Relaxed structures: WS2

The amount of N in strained WS2 was varied, by putting it in place of one S atom in cells of 24 and 6 atoms. In each cell the atoms and the lattice normal to the strained plane relaxed.

N substituting for S in WS2 (P63/mmc), under +3% of biaxial strain in the (0001) plane, 6.25% N, relaxed in PBE+D3(BJ) (VASP):
{"group": "P3m1", "cell": {"a": 6.496, "c": 11.95}, "sites": [["N", "1a", 0, 0, 0.6627], ["S", "1a", 0, 0, 0.8873], ["S", "1b", "1/3", "2/3", 0.1209], ["S", "1b", "1/3", "2/3", 0.3788], ["S", "3d", 0.3324, 0.1662, 0.3788], ["S", "3d", 0.3342, 0.1671, 0.121], ["S", "3d", 0.5009, 0.0018, 0.6177], ["S", "3d", 0.5012, 0.0023, 0.8721], ["W", "1a", 0, 0, 0.2493], ["W", "1b", "1/3", "2/3", 0.7447], ["W", "3d", 0.3152, 0.1576, 0.7459], ["W", "3d", 0.5, 0, 0.25]]}

N substituting for S in WS2 (P63/mmc), under +3% of biaxial strain in the (0001) plane, 25% N, relaxed in PBE+D3(BJ) (VASP):
6
Lattice="3.2482 0 0 -1.6241 2.8131 0 0 0 11.3335" pbc="T T T"
S 0 1.875 1.374
W 1.624 0.938 2.916
S 0 1.875 4.456
N 1.624 0.938 7.267
W 0 1.875 8.174
S 1.624 0.938 9.814
